Relaxed structures: Co3AgCu2

In Co3AgCu2, a fraction x of the Ag atoms was replaced by Ni. Every composition used one cell of 12 atoms with 2 of these sites, and the atoms and the lattice relaxed.

Co3AgCu2 (Pm), spin-polarized, relaxed in r2SCAN:
{"group": "Pm", "cell": {"a": 3.618, "b": 3.641, "c": 5.851, "beta": 107.99}, "sites": [["Ag", "1b", 0.1679, 0.5, 0.3358], ["Co", "1a", 0.9903, 0, 0.9807], ["Co", "1b", 0.4897, 0.5, 0.9795], ["Co", "1b", 0.8508, 0.5, 0.7014], ["Cu", "1a", 0.3356, 0, 0.6713], ["Cu", "1a", 0.6657, 0, 0.3314]]}

Co3AgCu2 (Pm), spin-polarized, relaxed in PBEsol:
{"group": "Pm", "cell": {"a": 3.607, "b": 3.622, "c": 5.732, "beta": 108.26}, "sites": [["Ag", "1b", 0.1676, 0.5, 0.3354], ["Co", "1a", 0.9898, 0, 0.9797], ["Co", "1b", 0.4891, 0.5, 0.9783], ["Co", "1b", 0.852, 0.5, 0.7039], ["Cu", "1a", 0.338, 0, 0.6757], ["Cu", "1a", 0.6635, 0, 0.3271]]}

Co6NiAgCu4 (Cm), spin-polarized, relaxed in PBEsol:
{"group": "Cm", "cell": {"a": 7.145, "b": 7.17, "c": 5.588, "beta": 108.53}, "sites": [["Ag", "2a", 0.1681, 0.5, 0.6675], ["Co", "2a", 0.0118, 0, 0.0115], ["Co", "2a", 0.3226, 0, 0.3161], ["Co", "2a", 0.3287, 0.5, 0.2958], ["Co", "2a", 0.4955, 0, 0.0173], ["Co", "4b", 0.2533, 0.2393, 0.012], ["Cu", "4b", 0.0818, 0.2454, 0.3293], ["Cu", "4b", 0.418, 0.2502, 0.6701], ["Ni", "2a", 0.1673, 0, 0.6689]]}

Co6NiAgCu4 (Cm), spin-polarized, relaxed in HSE06:
{"group": "Cm", "cell": {"a": 7.253, "b": 7.586, "c": 5.776, "beta": 108.2}, "sites": [["Ag", "2a", 0.1672, 0.5, 0.6673], ["Co", "2a", 0.0101, 0, 0.9999], ["Co", "2a", 0.3252, 0, 0.3306], ["Co", "2a", 0.3339, 0.5, 0.3158], ["Co", "2a", 0.4909, 0, 0.0059], ["Co", "4b", 0.2527, 0.2448, 0.0068], ["Cu", "4b", 0.0837, 0.2464, 0.3395], ["Cu", "4b", 0.4157, 0.25, 0.661], ["Ni", "2a", 0.1684, 0, 0.666]]}

Co3NiCu2 (Pm), spin-polarized, relaxed in r2SCAN:
{"group": "Pm", "cell": {"a": 3.504, "b": 3.554, "c": 5.593, "beta": 108.23}, "sites": [["Co", "1a", 0.9982, 0, 0.9965], ["Co", "1b", 0.4983, 0.5, 0.9964], ["Co", "1b", 0.8389, 0.5, 0.6778], ["Cu", "1a", 0.3305, 0, 0.661], ["Cu", "1a", 0.6672, 0, 0.3343], ["Ni", "1b", 0.167, 0.5, 0.3339]]}

Co3NiCu2 (started in Pm), spin-polarized, relaxed in PBEsol:
{"group": "Amm2", "cell": {"a": 3.517, "b": 3.503, "c": 10.461}, "sites": [["Co", "2a", 0, 0, 0.9982], ["Co", "2b", 0.5, 0, 0.4971], ["Co", "2b", 0.5, 0, 0.8409], ["Cu", "2a", 0, 0, 0.333], ["Cu", "2a", 0, 0, 0.6655], ["Ni", "2b", 0.5, 0, 0.1652]]}
